Computed properties of Tl2FeSe2 (Ibam)

Tl2FeSe2 was derived from K2MnSe2 (Ibam) by replacing Mn by Fe, then replacing K by Tl.

The DFT code relaxed the cell in r2SCAN, with the DFT code's soft PAW datasets, plane waves to 500 eV, Gaussian smearing of 0.02 eV. A copy was also relaxed with the hybrid HSE06, PBEsol and the machine-learned potential PET-OMat-S.

Computing times, on virtual CPUs of a shared AMD EPYC server
Method | k-points | One run
r2SCAN | 6×6×6 | 3.5 min on 2 CPUs
PBEsol | 6×6×6 | 2.1 min on 1 CPU
r2SCAN+rVV10 | 6×6×6 | 2.9 min on 2 CPUs
HSE06 | 3×3×3 | 2.6 min on 2 CPUs
HISS | 3×3×3 | 3.5 min on 2 CPUs
PET-OMat-S | n/a | under 1 s on 1 CPU
PBEsol+DMFT (w2dynamics) | 8×8×8 | not given
One run is the wall time to compute the 10-atom cell from scratch, at fixed geometry with those k-points, plus any analysis of its bands, orbitals and charges, which differs between methods. Semilocal runs correct the energies, forces and stresses of HSE06 and HISS for a coarse k-mesh, and a single run's time leaves them out. DMFT's k-points and times are for primitive cells, which can have fewer atoms, and one run covers its bands and all the iterations of its loop.

The cell's proportions changed by 25% as it relaxed. Spin-orbit coupling is left out of the properties listed below, though the crystal holds Tl. The HSE06 k-mesh is coarse, which can put its gap about 0.05 eV off. Bulk Tl2FeSe2 was computed with parallel spins. At its relaxed geometry under PBEsol, the lower of two antiparallel starts ends about 50 meV per magnetic atom lower, so the moment, gap and stability given are not the ground state's.

Property | r2SCAN | HSE06 | PBEsol | PET-OMat-S
Band gap (eV) | 0.46 | 0.71 | 0.00 | n/a
Formation energy (eV/atom) | −0.410 | −0.463 | −0.205 | −0.271
Spin moment per atom (μB) | 0.80 | 0.80 | 0.70 | n/a
Volume per atom (Å³) | 28.29 | 29.14 | 25.82 | 29.40
Harmonic-mean electron mass (m_e) | 0.971 | n/a | n/a | n/a
Highest TO phonon at Γ (cm⁻¹) | n/a | n/a | 254 | 222

In r2SCAN the valence edge is mainly Fe d; the conduction edge is mainly Tl p and Fe d. The hybrid HISS in a DFT program disagrees on the band gap, giving 1.58 eV. Dynamical mean-field theory (PBEsol+DMFT in w2dynamics; U = 6.6 eV and J = 0.82 eV on Fe d; a static U of 3 eV on Se p) describes the paramagnet at 600 K. Such results depend on U and J, and some true Mott insulators stay metals. The paramagnet is a bad metal, in which d electrons of Fe scatter too strongly to form quasiparticles, so it has no mass enhancement. It has unscreened d moments of up to 3.7 μB.

At 0 K, r2SCAN finds almost no stiffness against one strain.

Orthorhombic, Ibam (No. 72), with a = 8.515 Å, b = 12.099 Å, c = 5.492 Å
Tl 8j (0.137, 0.3753, 0)
Fe 4a (0, 0, 1/4)
Se 8j (0.171, 0.1184, 0)